Relaxed structures: Ta5Mo

In Ta5Mo, every Ta atom was replaced by Ti or W. Each began in the structure of Ta5Mo, and the atoms and the lattice relaxed within its symmetry.

Ta5Mo (P-3m1), relaxed in LDA (VASP):
{"group": "P-3m1", "cell": {"a": 4.572, "c": 5.593}, "sites": [["Mo", "1b", 0, 0, 0.5], ["Ta", "1a", 0, 0, 0], ["Ta", "2d", "1/3", "2/3", 0.1595], ["Ta", "2d", "1/3", "2/3", 0.6579]]}

Ta5Mo (P-3m1), relaxed in SCAN+rVV10 (VASP):
{"group": "P-3m1", "cell": {"a": 4.593, "c": 5.618}, "sites": [["Mo", "1b", 0, 0, 0.5], ["Ta", "1a", 0, 0, 0], ["Ta", "2d", "1/3", "2/3", 0.1575], ["Ta", "2d", "1/3", "2/3", 0.6569]]}

Ta5Mo (P-3m1), relaxed in r2SCAN+SOC (our DFT code):
{"group": "P-3m1", "cell": {"a": 4.633, "c": 5.674}, "sites": [["Mo", "1b", 0, 0, 0.5], ["Ta", "1a", 0, 0, 0], ["Ta", "2d", "1/3", "2/3", 0.1544], ["Ta", "2d", "1/3", "2/3", 0.6551]]}

Ta5Mo (P-3m1), relaxed in HSEsol+SOC (our DFT code):
{"group": "P-3m1", "cell": {"a": 4.594, "c": 5.659}, "sites": [["Mo", "1b", 0, 0, 0.5], ["Ta", "1a", 0, 0, 0], ["Ta", "2d", "1/3", "2/3", 0.1508], ["Ta", "2d", "1/3", "2/3", 0.6522]]}

Ti5Mo (P-3m1), unstable to distortion according to a learned potential, relaxed in HSEsol+SOC (our DFT code):
{"group": "P-3m1", "cell": {"a": 4.417, "c": 5.704}, "sites": [["Mo", "1b", 0, 0, 0.5], ["Ti", "1a", 0, 0, 0], ["Ti", "2d", "1/3", "2/3", 0.1378], ["Ti", "2d", "1/3", "2/3", 0.6502]]}

W5Mo (P-3m1), relaxed in r2SCAN (our DFT code):
{"group": "P-3m1", "cell": {"a": 4.476, "c": 5.483}, "sites": [["Mo", "1b", 0, 0, 0.5], ["W", "1a", 0, 0, 0], ["W", "2d", "1/3", "2/3", 0.1662], ["W", "2d", "1/3", "2/3", 0.6662]]}

W5Mo (P-3m1), relaxed in PBEsol (our DFT code):
{"group": "P-3m1", "cell": {"a": 4.456, "c": 5.455}, "sites": [["Mo", "1b", 0, 0, 0.5], ["W", "1a", 0, 0, 0], ["W", "2d", "1/3", "2/3", 0.1664], ["W", "2d", "1/3", "2/3", 0.6662]]}

W5Mo (P-3m1), relaxed in LDA (VASP):
{"group": "P-3m1", "cell": {"a": 4.43, "c": 5.422}, "sites": [["Mo", "1b", 0, 0, 0.5], ["W", "1a", 0, 0, 0], ["W", "2d", "1/3", "2/3", 0.1664], ["W", "2d", "1/3", "2/3", 0.6663]]}

W5Mo (P-3m1), relaxed in SCAN+rVV10 (VASP):
{"group": "P-3m1", "cell": {"a": 4.449, "c": 5.458}, "sites": [["Mo", "1b", 0, 0, 0.5], ["W", "1a", 0, 0, 0], ["W", "2d", "1/3", "2/3", 0.1669], ["W", "2d", "1/3", "2/3", 0.6672]]}

W5Mo (P-3m1), relaxed in r2SCAN+SOC (our DFT code):
{"group": "P-3m1", "cell": {"a": 4.477, "c": 5.488}, "sites": [["Mo", "1b", 0, 0, 0.5], ["W", "1a", 0, 0, 0], ["W", "2d", "1/3", "2/3", 0.166], ["W", "2d", "1/3", "2/3", 0.6662]]}

W5Mo (P-3m1), relaxed in HSE06 (our DFT code):
{"group": "P-3m1", "cell": {"a": 4.471, "c": 5.465}, "sites": [["Mo", "1b", 0, 0, 0.5], ["W", "1a", 0, 0, 0], ["W", "2d", "1/3", "2/3", 0.1661], ["W", "2d", "1/3", "2/3", 0.6657]]}

W5Mo (P-3m1), relaxed in HSEsol+SOC (our DFT code):
{"group": "P-3m1", "cell": {"a": 4.448, "c": 5.44}, "sites": [["Mo", "1b", 0, 0, 0.5], ["W", "1a", 0, 0, 0], ["W", "2d", "1/3", "2/3", 0.166], ["W", "2d", "1/3", "2/3", 0.6656]]}

W5Mo (P-3m1), held on the lattice of Ta5Mo, relaxed in r2SCAN (our DFT code):
{"group": "P-3m1", "cell": {"a": 4.634, "c": 5.674}, "sites": [["Mo", "1b", 0, 0, 0.5], ["W", "1a", 0, 0, 0], ["W", "2d", "1/3", "2/3", 0.1661], ["W", "2d", "1/3", "2/3", 0.6669]]}

W5Mo (P-3m1), held on the lattice of Ta5Mo, relaxed in PBEsol (our DFT code):
{"group": "P-3m1", "cell": {"a": 4.604, "c": 5.624}, "sites": [["Mo", "1b", 0, 0, 0.5], ["W", "1a", 0, 0, 0], ["W", "2d", "1/3", "2/3", 0.1663], ["W", "2d", "1/3", "2/3", 0.6668]]}

W5Mo (P-3m1), held on the lattice of Ta5Mo, relaxed in LDA (VASP):
{"group": "P-3m1", "cell": {"a": 4.572, "c": 5.593}, "sites": [["Mo", "1b", 0, 0, 0.5], ["W", "1a", 0, 0, 0], ["W", "2d", "1/3", "2/3", 0.1664], ["W", "2d", "1/3", "2/3", 0.6669]]}

W5Mo (P-3m1), held on the lattice of Ta5Mo, relaxed in r2SCAN+SOC (our DFT code):
{"group": "P-3m1", "cell": {"a": 4.633, "c": 5.674}, "sites": [["Mo", "1b", 0, 0, 0.5], ["W", "1a", 0, 0, 0], ["W", "2d", "1/3", "2/3", 0.1659], ["W", "2d", "1/3", "2/3", 0.6668]]}

W5Mo (P-3m1), held on the lattice of Ta5Mo, relaxed in HSE06 (our DFT code):
{"group": "P-3m1", "cell": {"a": 4.626, "c": 5.702}, "sites": [["Mo", "1b", 0, 0, 0.5], ["W", "1a", 0, 0, 0], ["W", "2d", "1/3", "2/3", 0.1661], ["W", "2d", "1/3", "2/3", 0.6664]]}

W5Mo (P-3m1), held on the lattice of Ta5Mo, relaxed in HSEsol+SOC (our DFT code):
{"group": "P-3m1", "cell": {"a": 4.594, "c": 5.658}, "sites": [["Mo", "1b", 0, 0, 0.5], ["W", "1a", 0, 0, 0], ["W", "2d", "1/3", "2/3", 0.166], ["W", "2d", "1/3", "2/3", 0.6662]]}
